Relaxed structures: TiNi4

In TiNi4, a fraction x of the Ni atoms was replaced by Pt. Every composition used one cell of 5 atoms with 4 of these sites, and the atoms and the lattice relaxed.

TiNi4 (I4/m), relaxed in optPBE-vdW (VASP):
{"group": "I4/m", "cell": {"a": 5.716, "c": 3.6}, "sites": [["Ni", "8h", 0.095, 0.6949, 0.5], ["Ti", "2a", 0, 0, 0]]}

TiNi3Pt (Cm), relaxed in PBEsol (our DFT code):
{"group": "Cm", "cell": {"a": 8.14, "b": 3.648, "c": 5.754, "beta": 134.48}, "sites": [["Ni", "2a", 0.0971, 0.5, 0.7976], ["Ni", "2a", 0.3027, 0.5, 0.393], ["Ni", "2a", 0.396, 0, 0.2067], ["Pt", "2a", 0.1978, 0, 0.6018], ["Ti", "2a", 0.0063, 0, 0.0009]]}

TiNi3Pt (Cm), relaxed in r2SCAN+rVV10 (our DFT code):
{"group": "Cm", "cell": {"a": 8.163, "b": 3.647, "c": 5.765, "beta": 134.58}, "sites": [["Ni", "2a", 0.0973, 0.5, 0.7978], ["Ni", "2a", 0.3031, 0.5, 0.3926], ["Ni", "2a", 0.3953, 0, 0.2071], ["Pt", "2a", 0.1976, 0, 0.6015], ["Ti", "2a", 0.0066, 0, 0.001]]}

TiNi2Pt2 (C2/m), relaxed in PBEsol (our DFT code):
{"group": "C2/m", "cell": {"a": 8.333, "b": 3.762, "c": 5.905, "beta": 134.66}, "sites": [["Ni", "4i", 0.1011, 0.5, 0.7951], ["Pt", "4i", 0.2056, 0, 0.6178], ["Ti", "2a", 0, 0, 0]]}

TiNi2Pt2 (C2/m), relaxed in optPBE-vdW (VASP):
{"group": "C2/m", "cell": {"a": 8.502, "b": 3.823, "c": 6.013, "beta": 134.84}, "sites": [["Ni", "4i", 0.1939, 0, 0.7968], ["Pt", "4i", 0.0877, 0.5, 0.3809], ["Ti", "2a", 0, 0, 0]]}

TiNi2Pt2 (C2/m), relaxed in r2SCAN+rVV10 (our DFT code):
{"group": "C2/m", "cell": {"a": 8.371, "b": 3.764, "c": 5.927, "beta": 134.9}, "sites": [["Ni", "4i", 0.1017, 0.5, 0.7947], ["Pt", "4i", 0.2059, 0, 0.6187], ["Ti", "2a", 0, 0, 0]]}

TiNi2Pt2 (C2/m), relaxed in HSE06 (our DFT code):
{"group": "C2/m", "cell": {"a": 8.385, "b": 3.758, "c": 5.946, "beta": 134.81}, "sites": [["Ni", "4i", 0.1016, 0.5, 0.7947], ["Pt", "4i", 0.207, 0, 0.6204], ["Ti", "2a", 0, 0, 0]]}

TiNiPt3 (Cm), relaxed in PBEsol (our DFT code):
{"group": "Cm", "cell": {"a": 8.574, "b": 3.827, "c": 6.011, "beta": 134.34}, "sites": [["Ni", "2a", 0.307, 0.5, 0.4067], ["Pt", "2a", 0.0955, 0.5, 0.8044], ["Pt", "2a", 0.198, 0, 0.588], ["Pt", "2a", 0.3991, 0, 0.2027], ["Ti", "2a", 0.0004, 0, 0.9981]]}

TiNiPt3 (Cm), relaxed in r2SCAN+rVV10 (our DFT code):
{"group": "Cm", "cell": {"a": 8.581, "b": 3.83, "c": 6.009, "beta": 134.05}, "sites": [["Ni", "2a", 0.3086, 0.5, 0.4086], ["Pt", "2a", 0.0956, 0.5, 0.8057], ["Pt", "2a", 0.1973, 0, 0.5851], ["Pt", "2a", 0.3985, 0, 0.2031], ["Ti", "2a", 0.4999, 0.5, 0.9976]]}

TiPt4 (I4/m), relaxed in PBEsol (our DFT code):
{"group": "I4/m", "cell": {"a": 6.18, "c": 3.913}, "sites": [["Pt", "8h", 0.1009, 0.7018, 0.5], ["Ti", "2a", 0, 0, 0]]}

TiPt4 (I4/m), relaxed in optPBE-vdW (VASP):
{"group": "I4/m", "cell": {"a": 6.292, "c": 3.977}, "sites": [["Pt", "8h", 0.1014, 0.7024, 0.5], ["Ti", "2a", 0, 0, 0]]}

TiPt4 (I4/m), relaxed in r2SCAN+rVV10 (our DFT code):
{"group": "I4/m", "cell": {"a": 6.197, "c": 3.92}, "sites": [["Pt", "8h", 0.1011, 0.7017, 0.5], ["Ti", "2a", 0, 0, 0]]}

TiPt4 (I4/m), relaxed in HSE06 (our DFT code):
{"group": "I4/m", "cell": {"a": 6.203, "c": 3.922}, "sites": [["Pt", "8h", 0.1014, 0.7015, 0.5], ["Ti", "2a", 0, 0, 0]]}
